Computed properties of CuAg3Ge2Se2Te4 (P1)

This crystal was derived from Ag2GeSeTe2 (Cmc21) by replacing 25% of the Ag by Cu in an ordered pattern.

We optimised the atoms and lattice with plane-wave r2SCAN in our DFT code. We then ran the hybrid HSE06 (VASP) on the result. For comparison we relaxed it with PBEsol (our DFT code).

Computing times, on virtual CPUs of a shared AMD EPYC server
Method | k-points | One run
r2SCAN (our DFT code) | 5×5×5 | 5.5 min on 4 CPUs
PBEsol (our DFT code) | 5×5×5 | 3.5 min on 2 CPUs
HSE06 (VASP) | 3×3×3 | not given
One run is the wall time to compute the 12-atom cell from scratch, at fixed geometry with those k-points, plus any analysis of its bands, orbitals and charges, which differs between methods.

Spin-orbit coupling is left out of the properties listed below, though the crystal holds Te.

Triclinic, P1 (No. 1), with a = 7.016 Å, b = 7.410 Å, c = 7.493 Å, α = 60.4°, β = 89.6°, γ = 89.9°
Ge (0.492, 0.349, 0.992), (0.994, 0.649, 0.003)
Se (0.859, 0.351, 0.980), (0.355, 0.652, 0.993)
Cu (0.998, 0.328, 0.698)
Ag (0.503, 0.671, 0.308), (0.992, 0.009, 0.315), (0.506, 0.995, 0.686)
Te (0.362, 0.347, 0.675), (0.892, 0.630, 0.344), (0.389, 0.023, 0.318), (0.897, 0.997, 0.688)

Property | Method and value
Band gap (eV) | r2SCAN gives 0.15, HSE06 gives 0.54, PBEsol gives 0.07
Formation energy (eV/atom) | r2SCAN gives −0.123, PBEsol gives −0.053
Volume per atom (Å³) | r2SCAN gives 28.24, PBEsol gives 27.35
Bulk modulus (GPa) | PBEsol gives 52
Shear modulus (GPa) | PBEsol gives 15
Debye temperature from elasticity (K) | PBEsol gives 175

At 0 K, r2SCAN finds no imaginary vibration at the zone centre. Its r2SCAN energy of mixing from Ag2GeSeTe2 and Cu2GeSeTe2 in the Cmc21 structure is +4 meV/atom.